Relaxed structures: BF2

Hydrostatic pressure was applied to BF2. The atoms and the lattice relaxed at each pressure.

BF2 (P21/c), relaxed in r2SCAN+D3(BJ) (our DFT code) (doubtful):
{"group": "P2_1/c", "cell": {"a": 4.707, "b": 6.353, "c": 6.336, "beta": 125.28}, "sites": [["B", "4e", 0.1503, 0.0671, 0.1377], ["F", "4e", 0.0542, 0.2089, 0.2388], ["F", "4e", 0.4878, 0.0353, 0.2624]]}

BF2 (P21/c), relaxed in rVV10 (our DFT code) (doubtful: two programs disagree under rVV10):
{"group": "P2_1/c", "cell": {"a": 4.683, "b": 6.429, "c": 6.366, "beta": 125.21}, "sites": [["B", "4e", 0.1501, 0.067, 0.1368], ["F", "4e", 0.0504, 0.2098, 0.2362], ["F", "4e", 0.4931, 0.0351, 0.2642]]}

BF2 (P21/c), relaxed in LDA (CP2K):
{"group": "P2_1/c", "cell": {"a": 4.531, "b": 6.239, "c": 6.121, "beta": 125.06}, "sites": [["B", "4e", 0.1538, 0.0689, 0.1397], ["F", "4e", 0.0523, 0.2148, 0.2433], ["F", "4e", 0.4949, 0.5373, 0.2298]]}

BF2 (P21/c), at 1 GPa, relaxed in r2SCAN+D3(BJ) (our DFT code):
{"group": "P2_1/c", "cell": {"a": 4.584, "b": 6.237, "c": 6.224, "beta": 125.83}, "sites": [["B", "4e", 0.155, 0.0687, 0.1402], ["F", "4e", 0.0558, 0.2132, 0.2425], ["F", "4e", 0.496, 0.5373, 0.2303]]}

BF2 (P21/c), at 1 GPa, relaxed in rVV10 (our DFT code):
{"group": "P2_1/c", "cell": {"a": 4.577, "b": 6.284, "c": 6.291, "beta": 125.95}, "sites": [["B", "4e", 0.1546, 0.0683, 0.1397], ["F", "4e", 0.0519, 0.2136, 0.24], ["F", "4e", 0.4912, 0.5363, 0.2278]]}

BF2 (P21/c), at 2 GPa, relaxed in r2SCAN+D3(BJ) (our DFT code):
{"group": "P2_1/c", "cell": {"a": 4.511, "b": 6.153, "c": 6.15, "beta": 126.2}, "sites": [["B", "4e", 0.1581, 0.0699, 0.1419], ["F", "4e", 0.0575, 0.2162, 0.2453], ["F", "4e", 0.4856, 0.5386, 0.2257]]}

BF2 (P21/c), at 2 GPa, relaxed in rVV10 (our DFT code):
{"group": "P2_1/c", "cell": {"a": 4.508, "b": 6.196, "c": 6.225, "beta": 126.32}, "sites": [["B", "4e", 0.1576, 0.0691, 0.1415], ["F", "4e", 0.0534, 0.2161, 0.243], ["F", "4e", 0.4813, 0.5371, 0.2232]]}

BF2 (P21/c), at 4 GPa, relaxed in r2SCAN+D3(BJ) (our DFT code):
{"group": "P2_1/c", "cell": {"a": 4.426, "b": 5.92, "c": 6.172, "beta": 127.0}, "sites": [["B", "4e", 0.1607, 0.0699, 0.145], ["F", "4e", 0.0551, 0.2184, 0.2487], ["F", "4e", 0.4723, 0.5377, 0.2169]]}

BF2 (P21/c), at 4 GPa, relaxed in rVV10 (our DFT code):
{"group": "P2_1/c", "cell": {"a": 4.427, "b": 6.016, "c": 6.193, "beta": 127.07}, "sites": [["B", "4e", 0.1609, 0.0699, 0.1443], ["F", "4e", 0.0536, 0.2191, 0.2468], ["F", "4e", 0.468, 0.5375, 0.2154]]}
